Relaxed structures: Hf3W3Zr2C4

Biaxial strain was applied to Hf3W3Zr2C4 in the (0001) plane. Positive strain is tensile. The atoms and the rest of the lattice relaxed, so that the only stress is the imposed one.

Hf3W3Zr2C4 (P3m1), +1.2% biaxial strain in the (0001) plane, relaxed in PBEsol (VASP):
{"group": "P3m1", "cell": {"a": 3.181, "c": 20.202}, "sites": [["C", "1b", "1/3", "2/3", 0.0636], ["C", "1b", "1/3", "2/3", 0.4308], ["C", "1c", "2/3", "1/3", 0.5543], ["C", "1c", "2/3", "1/3", 0.9416], ["Hf", "1b", "1/3", "2/3", 0.6191], ["Hf", "1b", "1/3", "2/3", 0.8809], ["Hf", "1c", "2/3", "1/3", 0.1253], ["W", "1a", 0, 0, 0.0028], ["W", "1a", 0, 0, 0.4946], ["W", "1c", "2/3", "1/3", 0.3827], ["Zr", "1a", 0, 0, 0.2563], ["Zr", "1a", 0, 0, 0.748]]}

Hf3W3Zr2C4 (P3m1), +2.4% biaxial strain in the (0001) plane, relaxed in PBEsol (VASP):
{"group": "P3m1", "cell": {"a": 3.219, "c": 20.052}, "sites": [["C", "1b", "1/3", "2/3", 0.0637], ["C", "1b", "1/3", "2/3", 0.4305], ["C", "1c", "2/3", "1/3", 0.5542], ["C", "1c", "2/3", "1/3", 0.9417], ["Hf", "1b", "1/3", "2/3", 0.6181], ["Hf", "1b", "1/3", "2/3", 0.8814], ["Hf", "1c", "2/3", "1/3", 0.1251], ["W", "1a", 0, 0, 0.0029], ["W", "1a", 0, 0, 0.4943], ["W", "1c", "2/3", "1/3", 0.3838], ["Zr", "1a", 0, 0, 0.2566], ["Zr", "1a", 0, 0, 0.7478]]}

Hf3W3Zr2C4 (P3m1), +3.6% biaxial strain in the (0001) plane, relaxed in PBEsol (VASP):
{"group": "P3m1", "cell": {"a": 3.256, "c": 19.907}, "sites": [["C", "1b", "1/3", "2/3", 0.0639], ["C", "1b", "1/3", "2/3", 0.4301], ["C", "1c", "2/3", "1/3", 0.5539], ["C", "1c", "2/3", "1/3", 0.9419], ["Hf", "1b", "1/3", "2/3", 0.6169], ["Hf", "1b", "1/3", "2/3", 0.882], ["Hf", "1c", "2/3", "1/3", 0.1248], ["W", "1a", 0, 0, 0.003], ["W", "1a", 0, 0, 0.494], ["W", "1c", "2/3", "1/3", 0.3849], ["Zr", "1a", 0, 0, 0.2569], ["Zr", "1a", 0, 0, 0.7476]]}

Hf3W3Zr2C4 (P3m1), +3.6% biaxial strain in the (0001) plane, other dimensions held, relaxed in PBEsol (VASP):
{"group": "P3m1", "cell": {"a": 3.256, "c": 20.366}, "sites": [["C", "1b", "1/3", "2/3", 0.0635], ["C", "1b", "1/3", "2/3", 0.4303], ["C", "1c", "2/3", "1/3", 0.5531], ["C", "1c", "2/3", "1/3", 0.9427], ["Hf", "1b", "1/3", "2/3", 0.6155], ["Hf", "1b", "1/3", "2/3", 0.8838], ["Hf", "1c", "2/3", "1/3", 0.1235], ["W", "1a", 0, 0, 0.0033], ["W", "1a", 0, 0, 0.4939], ["W", "1c", "2/3", "1/3", 0.3859], ["Zr", "1a", 0, 0, 0.2573], ["Zr", "1a", 0, 0, 0.7473]]}
